Relaxed structures: Nb3Ru

In Nb3Ru, a fraction x of the Ru atoms was replaced by Fe. Every composition used one cell of 12 atoms with 3 of these sites, and the atoms and the lattice relaxed.

Nb3Ru (C2/m), relaxed in PBEsol (our DFT code):
{"group": "C2/m", "cell": {"a": 6.398, "b": 6.393, "c": 3.193, "beta": 90.14}, "sites": [["Nb", "2a", 0, 0, 0], ["Nb", "4f", 0.25, 0.25, 0.5], ["Ru", "2b", 0, 0.5, 0]]}

Nb3Ru (C2/m), relaxed in LDA (VASP):
{"group": "C2/m", "cell": {"a": 6.355, "b": 6.352, "c": 3.173, "beta": 90.12}, "sites": [["Nb", "2a", 0, 0, 0], ["Nb", "4f", 0.25, 0.25, 0.5], ["Ru", "2b", 0, 0.5, 0]]}

Nb3Ru (C2/m), relaxed in BEEF-vdW (VASP):
{"group": "C2/m", "cell": {"a": 6.477, "b": 6.473, "c": 3.233, "beta": 90.14}, "sites": [["Nb", "2a", 0, 0, 0], ["Nb", "4f", 0.25, 0.25, 0.5], ["Ru", "2b", 0, 0.5, 0]]}

Nb3Ru (C2/m), relaxed in r2SCAN (our DFT code):
{"group": "C2/m", "cell": {"a": 6.45, "b": 6.446, "c": 3.215, "beta": 90.17}, "sites": [["Nb", "2a", 0, 0, 0], ["Nb", "4f", 0.25, 0.25, 0.5], ["Ru", "2b", 0, 0.5, 0]]}

Nb9FeRu2 (C2/m), relaxed in LDA (VASP):
{"group": "C2/m", "cell": {"a": 8.951, "b": 6.313, "c": 7.054, "beta": 108.45}, "sites": [["Fe", "2b", 0, 0.5, 0], ["Nb", "2a", 0, 0, 0], ["Nb", "4e", 0.25, 0.25, 0], ["Nb", "4i", 0.1663, 0.5, 0.6679], ["Nb", "8j", 0.0831, 0.2523, 0.3301], ["Ru", "4i", 0.1663, 0, 0.6667]]}

Nb9FeRu2 (C2/m), relaxed in BEEF-vdW (VASP):
{"group": "C2/m", "cell": {"a": 9.126, "b": 6.438, "c": 7.192, "beta": 108.47}, "sites": [["Fe", "2b", 0, 0.5, 0], ["Nb", "2a", 0, 0, 0], ["Nb", "4e", 0.25, 0.25, 0], ["Nb", "4i", 0.1663, 0.5, 0.6678], ["Nb", "8j", 0.0832, 0.2522, 0.3304], ["Ru", "4i", 0.1664, 0, 0.6667]]}

Nb9FeRu2 (C2/m), relaxed in r2SCAN (our DFT code):
{"group": "C2/m", "cell": {"a": 9.081, "b": 6.412, "c": 7.161, "beta": 108.56}, "sites": [["Fe", "2b", 0, 0.5, 0], ["Nb", "2a", 0, 0, 0], ["Nb", "4e", 0.25, 0.25, 0], ["Nb", "4i", 0.1662, 0.5, 0.668], ["Nb", "8j", 0.0832, 0.2521, 0.3306], ["Ru", "4i", 0.1669, 0, 0.6671]]}

Nb9FeRu2 (C2/m), relaxed in HSE06 (our DFT code):
{"group": "C2/m", "cell": {"a": 9.037, "b": 6.391, "c": 7.139, "beta": 108.64}, "sites": [["Fe", "2b", 0, 0.5, 0], ["Nb", "2a", 0, 0, 0], ["Nb", "4e", 0.25, 0.25, 0], ["Nb", "4i", 0.1663, 0.5, 0.6681], ["Nb", "8j", 0.0833, 0.2521, 0.3309], ["Ru", "4i", 0.1674, 0, 0.6673]]}

Nb9Fe2Ru (C2/m), relaxed in BEEF-vdW (VASP):
{"group": "C2/m", "cell": {"a": 9.079, "b": 6.399, "c": 7.155, "beta": 108.3}, "sites": [["Fe", "4i", 0.1668, 0, 0.6663], ["Nb", "2a", 0, 0, 0], ["Nb", "4e", 0.25, 0.25, 0], ["Nb", "4i", 0.1671, 0.5, 0.6655], ["Nb", "8j", 0.0833, 0.2475, 0.3364], ["Ru", "2b", 0, 0.5, 0]]}

Nb3Fe (C2/m), spin-polarized, relaxed in PBEsol (our DFT code):
{"group": "C2/m", "cell": {"a": 6.273, "b": 6.27, "c": 3.172, "beta": 90.06}, "sites": [["Fe", "2b", 0, 0.5, 0], ["Nb", "2a", 0, 0, 0], ["Nb", "4f", 0.25, 0.25, 0.5]]}

Nb3Fe (C2/m), spin-polarized, relaxed in BEEF-vdW (VASP) (doubtful):
{"group": "C2/m", "cell": {"a": 6.356, "b": 6.355, "c": 3.228, "beta": 90.05}, "sites": [["Fe", "2b", 0, 0.5, 0], ["Nb", "2a", 0, 0, 0], ["Nb", "4f", 0.25, 0.25, 0.5]]}
